Relaxed structures: Ti2SiMoC4

In Ti2SiMoC4, every Mo atom was replaced by Cr or W. Each began in the structure of Ti2SiMoC4, and the atoms and the lattice relaxed within its symmetry.

Ti2SiCrC4 (P3m1), spin-polarized, relaxed in r2SCAN (VASP):
{"group": "P3m1", "cell": {"a": 3.234, "c": 21.098}, "sites": [["C", "1a", 0, 0, 0.3744], ["C", "1a", 0, 0, 0.8784], ["C", "1b", "1/3", "2/3", 0.2581], ["C", "1b", "1/3", "2/3", 0.4999], ["C", "1b", "1/3", "2/3", 0.7498], ["C", "1b", "1/3", "2/3", 0.9914], ["C", "1c", "2/3", "1/3", 0.1263], ["C", "1c", "2/3", "1/3", 0.6171], ["Cr", "1a", 0, 0, 0.4692], ["Cr", "1a", 0, 0, 0.9684], ["Si", "1b", "1/3", "2/3", 0.3485], ["Si", "1b", "1/3", "2/3", 0.5911], ["Ti", "1b", "1/3", "2/3", 0.0924], ["Ti", "1b", "1/3", "2/3", 0.8477], ["Ti", "1c", "2/3", "1/3", 0.2231], ["Ti", "1c", "2/3", "1/3", 0.7163]]}

Ti2SiCrC4 (P3m1), spin-polarized, relaxed in PBEsol (GPAW):
{"group": "P3m1", "cell": {"a": 3.224, "c": 20.71}, "sites": [["C", "1a", 0, 0, 0.3755], ["C", "1a", 0, 0, 0.8793], ["C", "1b", "1/3", "2/3", 0.2569], ["C", "1b", "1/3", "2/3", 0.4987], ["C", "1b", "1/3", "2/3", 0.7526], ["C", "1b", "1/3", "2/3", 0.986], ["C", "1c", "2/3", "1/3", 0.1239], ["C", "1c", "2/3", "1/3", 0.6185], ["Cr", "1a", 0, 0, 0.4697], ["Cr", "1a", 0, 0, 0.9679], ["Si", "1b", "1/3", "2/3", 0.3483], ["Si", "1b", "1/3", "2/3", 0.5931], ["Ti", "1b", "1/3", "2/3", 0.0891], ["Ti", "1b", "1/3", "2/3", 0.852], ["Ti", "1c", "2/3", "1/3", 0.2209], ["Ti", "1c", "2/3", "1/3", 0.7197]]}

Ti2SiWC4 (P3m1), relaxed in r2SCAN (VASP):
{"group": "P3m1", "cell": {"a": 3.228, "c": 21.914}, "sites": [["C", "1a", 0, 0, 0.3721], ["C", "1a", 0, 0, 0.8747], ["C", "1b", "1/3", "2/3", 0.0015], ["C", "1b", "1/3", "2/3", 0.2578], ["C", "1b", "1/3", "2/3", 0.5048], ["C", "1b", "1/3", "2/3", 0.7465], ["C", "1c", "2/3", "1/3", 0.1309], ["C", "1c", "2/3", "1/3", 0.6178], ["Si", "1b", "1/3", "2/3", 0.3428], ["Si", "1b", "1/3", "2/3", 0.5955], ["Ti", "1b", "1/3", "2/3", 0.0979], ["Ti", "1b", "1/3", "2/3", 0.8406], ["Ti", "1c", "2/3", "1/3", 0.2227], ["Ti", "1c", "2/3", "1/3", 0.7157], ["W", "1a", 0, 0, 0.4666], ["W", "1a", 0, 0, 0.9641]]}

Ti2SiWC4 (P3m1), relaxed in PBEsol (GPAW):
{"group": "P3m1", "cell": {"a": 3.21, "c": 21.821}, "sites": [["C", "1a", 0, 0, 0.3725], ["C", "1a", 0, 0, 0.8746], ["C", "1b", "1/3", "2/3", 0.0015], ["C", "1b", "1/3", "2/3", 0.2573], ["C", "1b", "1/3", "2/3", 0.505], ["C", "1b", "1/3", "2/3", 0.7468], ["C", "1c", "2/3", "1/3", 0.1304], ["C", "1c", "2/3", "1/3", 0.6185], ["Si", "1b", "1/3", "2/3", 0.3429], ["Si", "1b", "1/3", "2/3", 0.5962], ["Ti", "1b", "1/3", "2/3", 0.0976], ["Ti", "1b", "1/3", "2/3", 0.8405], ["Ti", "1c", "2/3", "1/3", 0.222], ["Ti", "1c", "2/3", "1/3", 0.716], ["W", "1a", 0, 0, 0.4665], ["W", "1a", 0, 0, 0.9638]]}

Ti2SiCrC4 (P3m1), held on the lattice of Ti2SiMoC4, spin-polarized, relaxed in r2SCAN (VASP):
{"group": "P3m1", "cell": {"a": 3.231, "c": 21.843}, "sites": [["C", "1a", 0, 0, 0.3748], ["C", "1a", 0, 0, 0.8781], ["C", "1b", "1/3", "2/3", 0.26], ["C", "1b", "1/3", "2/3", 0.5002], ["C", "1b", "1/3", "2/3", 0.7485], ["C", "1b", "1/3", "2/3", 0.9945], ["C", "1c", "2/3", "1/3", 0.1283], ["C", "1c", "2/3", "1/3", 0.6162], ["Cr", "1a", 0, 0, 0.4686], ["Cr", "1a", 0, 0, 0.967], ["Si", "1b", "1/3", "2/3", 0.3488], ["Si", "1b", "1/3", "2/3", 0.59], ["Ti", "1b", "1/3", "2/3", 0.0936], ["Ti", "1b", "1/3", "2/3", 0.845], ["Ti", "1c", "2/3", "1/3", 0.224], ["Ti", "1c", "2/3", "1/3", 0.7143]]}

Ti2SiCrC4 (P3m1), held on the lattice of Ti2SiMoC4, spin-polarized, relaxed in PBEsol (GPAW):
{"group": "P3m1", "cell": {"a": 3.212, "c": 21.736}, "sites": [["C", "1a", 0, 0, 0.376], ["C", "1a", 0, 0, 0.8797], ["C", "1b", "1/3", "2/3", 0.2597], ["C", "1b", "1/3", "2/3", 0.499], ["C", "1b", "1/3", "2/3", 0.7503], ["C", "1b", "1/3", "2/3", 0.9912], ["C", "1c", "2/3", "1/3", 0.1273], ["C", "1c", "2/3", "1/3", 0.6169], ["Cr", "1a", 0, 0, 0.4683], ["Cr", "1a", 0, 0, 0.9668], ["Si", "1b", "1/3", "2/3", 0.3488], ["Si", "1b", "1/3", "2/3", 0.5908], ["Ti", "1b", "1/3", "2/3", 0.0916], ["Ti", "1b", "1/3", "2/3", 0.847], ["Ti", "1c", "2/3", "1/3", 0.2226], ["Ti", "1c", "2/3", "1/3", 0.7159]]}
